Relaxed structures: Sr2MoO4

In Sr2MoO4, every Sr atom was replaced by Ca or Pb. Each began in the structure of Sr2MoO4, and the atoms and the lattice relaxed within its symmetry.

Sr2MoO4 (I4/mmm), unstable to distortion according to a learned potential, relaxed in r2SCAN (VASP):
{"group": "I4/mmm", "cell": {"a": 3.901, "c": 12.948}, "sites": [["Mo", "2a", 0, 0, 0], ["O", "4c", 0, 0.5, 0], ["O", "4e", 0, 0, 0.1631], ["Sr", "4e", 0, 0, 0.3512]]}

Ca2MoO4 (I4/mmm), unstable to distortion according to a learned potential, relaxed in PBEsol (Quantum ESPRESSO):
{"group": "I4/mmm", "cell": {"a": 3.833, "c": 12.126}, "sites": [["Ca", "4e", 0, 0, 0.3499], ["Mo", "2a", 0, 0, 0], ["O", "4c", 0, 0.5, 0], ["O", "4e", 0, 0, 0.1704]]}

Pb2MoO4 (I4/mmm), unstable to distortion according to a learned potential, relaxed in PBEsol (Quantum ESPRESSO):
{"group": "I4/mmm", "cell": {"a": 3.872, "c": 13.215}, "sites": [["Mo", "2a", 0, 0, 0], ["O", "4c", 0, 0.5, 0], ["O", "4e", 0, 0, 0.1598], ["Pb", "4e", 0, 0, 0.3422]]}

Ca2MoO4 (I4/mmm), held on the lattice of Sr2MoO4, relaxed in r2SCAN (VASP):
{"group": "I4/mmm", "cell": {"a": 3.901, "c": 12.948}, "sites": [["Ca", "4e", 0, 0, 0.3462], ["Mo", "2a", 0, 0, 0], ["O", "4c", 0, 0.5, 0], ["O", "4e", 0, 0, 0.1672]]}

Ca2MoO4 (I4/mmm), held on the lattice of Sr2MoO4, relaxed in PBEsol (Quantum ESPRESSO):
{"group": "I4/mmm", "cell": {"a": 3.88, "c": 12.779}, "sites": [["Ca", "4e", 0, 0, 0.346], ["Mo", "2a", 0, 0, 0], ["O", "4c", 0, 0.5, 0], ["O", "4e", 0, 0, 0.1678]]}
